Relaxed structures: AlAs

The amount of Na in AlAs was varied, by putting it in place of one Al atom in cells of 72, 48 and 32 atoms. In each cell the atoms and the lattice relaxed.

Na substituting for Al in AlAs (P63/mmc), 2.78% Na, relaxed in r2SCAN:
{"group": "P-3m1", "cell": {"a": 11.265, "c": 11.915}, "sites": [["Al", "1b", 0, 0, 0.5], ["Al", "2c", 0, 0, 0.2448], ["Al", "2d", "1/3", "2/3", 0.2483], ["Al", "2d", "1/3", "2/3", 0.503], ["Al", "2d", "1/3", "2/3", 0.7517], ["Al", "2d", "1/3", "2/3", 0.9997], ["Al", "6g", 0, 0.3288, 0], ["Al", "6h", 0, 0.3327, 0.5], ["Al", "12j", 0.0027, 0.3369, 0.2512], ["As", "6i", 0.1097, 0.5549, 0.6271], ["As", "6i", 0.1107, 0.5553, 0.1231], ["As", "6i", 0.1113, 0.2227, 0.6246], ["As", "6i", 0.115, 0.23, 0.1355], ["As", "6i", 0.2218, 0.4435, 0.8748], ["As", "6i", 0.2248, 0.4496, 0.3802], ["Na", "1a", 0, 0, 0]]}

Na substituting for Al in AlAs (P63/mmc), 2.78% Na, relaxed in PBEsol:
{"group": "P-3m1", "cell": {"a": 11.192, "c": 12.021}, "sites": [["Al", "1b", 0, 0, 0.5], ["Al", "2c", 0, 0, 0.2456], ["Al", "2d", "1/3", "2/3", 0.2464], ["Al", "2d", "1/3", "2/3", 0.5018], ["Al", "2d", "1/3", "2/3", 0.7503], ["Al", "2d", "1/3", "2/3", 0.9979], ["Al", "6g", 0, 0.3279, 0], ["Al", "6h", 0, 0.3322, 0.5], ["Al", "12j", 0.002, 0.3375, 0.2517], ["As", "6i", 0.1099, 0.5549, 0.6254], ["As", "6i", 0.1103, 0.5551, 0.1218], ["As", "6i", 0.1112, 0.2225, 0.6249], ["As", "6i", 0.1155, 0.2311, 0.1356], ["As", "6i", 0.2215, 0.4431, 0.8736], ["As", "6i", 0.2247, 0.4493, 0.3786], ["Na", "1a", 0, 0, 0]]}

Na substituting for Al in AlAs (P63/mmc), 2.78% Na, relaxed in HSE06:
{"group": "P-3m1", "cell": {"a": 11.244, "c": 11.913}, "sites": [["Al", "1b", 0, 0, 0.5], ["Al", "2c", 0, 0, 0.244], ["Al", "2d", "1/3", "2/3", 0.2482], ["Al", "2d", "1/3", "2/3", 0.5032], ["Al", "2d", "1/3", "2/3", 0.7518], ["Al", "2d", "1/3", "2/3", 0.9998], ["Al", "6g", 0, 0.329, 0], ["Al", "6h", 0, 0.3326, 0.5], ["Al", "12j", 0.0027, 0.3371, 0.2513], ["As", "6i", 0.1096, 0.5548, 0.6274], ["As", "6i", 0.1106, 0.5553, 0.1231], ["As", "6i", 0.1113, 0.2226, 0.6247], ["As", "6i", 0.1152, 0.2303, 0.136], ["As", "6i", 0.2219, 0.4437, 0.8749], ["As", "6i", 0.225, 0.45, 0.3807], ["Na", "1a", 0, 0, 0]]}

Na substituting for Al in AlAs (P63/mmc), 4.17% Na, relaxed in r2SCAN:
{"group": "R-3", "cell": {"a": 13.059, "c": 17.808}, "sites": [["Al", "3b", 0, 0, 0.5], ["Al", "6c", 0, 0, 0.1644], ["Al", "6c", 0, 0, 0.3322], ["Al", "9d", 0, 0.5, 0.5], ["Al", "9e", 0, 0.5, 0], ["Al", "18f", 0.0032, 0.4998, 0.1647], ["Al", "18f", 0.0043, 0.5027, 0.666], ["As", "18f", 0.0002, 0.1666, 0.2517], ["As", "18f", 0.0005, 0.1663, 0.5832], ["As", "18f", 0.0011, 0.8288, 0.0923], ["As", "18f", 0.0013, 0.3382, 0.7467], ["Na", "3a", 0, 0, 0]]}

Na substituting for Al in AlAs (P63/mmc), 4.17% Na, relaxed in PBEsol:
{"group": "R-3", "cell": {"a": 12.997, "c": 17.887}, "sites": [["Al", "3b", 0, 0, 0.5], ["Al", "6c", 0, 0, 0.1647], ["Al", "6c", 0, 0, 0.332], ["Al", "9d", 0, 0.5, 0.5], ["Al", "9e", 0, 0.5, 0], ["Al", "18f", 0.004, 0.5014, 0.1645], ["Al", "18f", 0.0049, 0.5026, 0.6659], ["As", "18f", 0.0003, 0.1671, 0.2514], ["As", "18f", 0.0012, 0.3375, 0.7471], ["As", "18f", 0.0015, 0.1664, 0.5838], ["As", "18f", 0.0017, 0.8288, 0.0921], ["Na", "3a", 0, 0, 0]]}

Na substituting for Al in AlAs (P63/mmc), 4.17% Na, relaxed in HSE06:
{"group": "R-3", "cell": {"a": 13.033, "c": 17.818}, "sites": [["Al", "3b", 0, 0, 0.5], ["Al", "6c", 0, 0, 0.1643], ["Al", "6c", 0, 0, 0.332], ["Al", "9d", 0, 0.5, 0.5], ["Al", "9e", 0, 0.5, 0], ["Al", "18f", 0.0035, 0.5002, 0.1644], ["Al", "18f", 0.0039, 0.5026, 0.6659], ["As", "18f", 0.0001, 0.1665, 0.252], ["As", "18f", 0.0005, 0.1664, 0.583], ["As", "18f", 0.0014, 0.3386, 0.7462], ["As", "18f", 0.0014, 0.8288, 0.0931], ["Na", "3a", 0, 0, 0]]}

Na substituting for Al in AlAs (P63/mmc), 6.25% Na, relaxed in r2SCAN:
{"group": "C2/m", "cell": {"a": 11.924, "b": 15.056, "c": 8.815, "beta": 132.12}, "sites": [["Al", "2b", 0, 0.5, 0], ["Al", "4e", 0.25, 0.25, 0], ["Al", "4g", 0, 0.2472, 0], ["Al", "4h", 0, 0.131, 0.5], ["Al", "4h", 0, 0.375, 0.5], ["Al", "4i", 0.2479, 0, 0.0015], ["Al", "8j", 0.2481, 0.1224, 0.4971], ["As", "4i", 0.1975, 0.5, 0.6589], ["As", "4i", 0.2069, 0, 0.6648], ["As", "8j", 0.0398, 0.3747, 0.8341], ["As", "8j", 0.0517, 0.1287, 0.8287], ["As", "8j", 0.2134, 0.2534, 0.6658], ["Na", "2a", 0, 0, 0]]}

Na substituting for Al in AlAs (P63/mmc), 6.25% Na, relaxed in PBEsol:
{"group": "C2/m", "cell": {"a": 12.016, "b": 14.942, "c": 8.824, "beta": 132.56}, "sites": [["Al", "2b", 0, 0.5, 0], ["Al", "4e", 0.25, 0.25, 0], ["Al", "4g", 0, 0.2468, 0], ["Al", "4h", 0, 0.1304, 0.5], ["Al", "4h", 0, 0.3731, 0.5], ["Al", "4i", 0.2489, 0, 0.0033], ["Al", "8j", 0.2478, 0.122, 0.4972], ["As", "4i", 0.1957, 0.5, 0.6564], ["As", "4i", 0.2062, 0, 0.666], ["As", "8j", 0.0399, 0.3747, 0.8341], ["As", "8j", 0.0508, 0.1287, 0.8287], ["As", "8j", 0.2137, 0.2529, 0.666], ["Na", "2a", 0, 0, 0]]}

Na substituting for Al in AlAs (P63/mmc), 6.25% Na, relaxed in HSE06:
{"group": "C2/m", "cell": {"a": 11.912, "b": 15.033, "c": 8.799, "beta": 132.04}, "sites": [["Al", "2b", 0, 0.5, 0], ["Al", "4e", 0.25, 0.25, 0], ["Al", "4g", 0, 0.2474, 0], ["Al", "4h", 0, 0.1315, 0.5], ["Al", "4h", 0, 0.3747, 0.5], ["Al", "4i", 0.2477, 0, 0.002], ["Al", "8j", 0.2486, 0.1222, 0.4982], ["As", "4i", 0.1971, 0.5, 0.6587], ["As", "4i", 0.2069, 0, 0.665], ["As", "8j", 0.0396, 0.3746, 0.8341], ["As", "8j", 0.0524, 0.1288, 0.8287], ["As", "8j", 0.214, 0.2537, 0.6658], ["Na", "2a", 0, 0, 0]]}
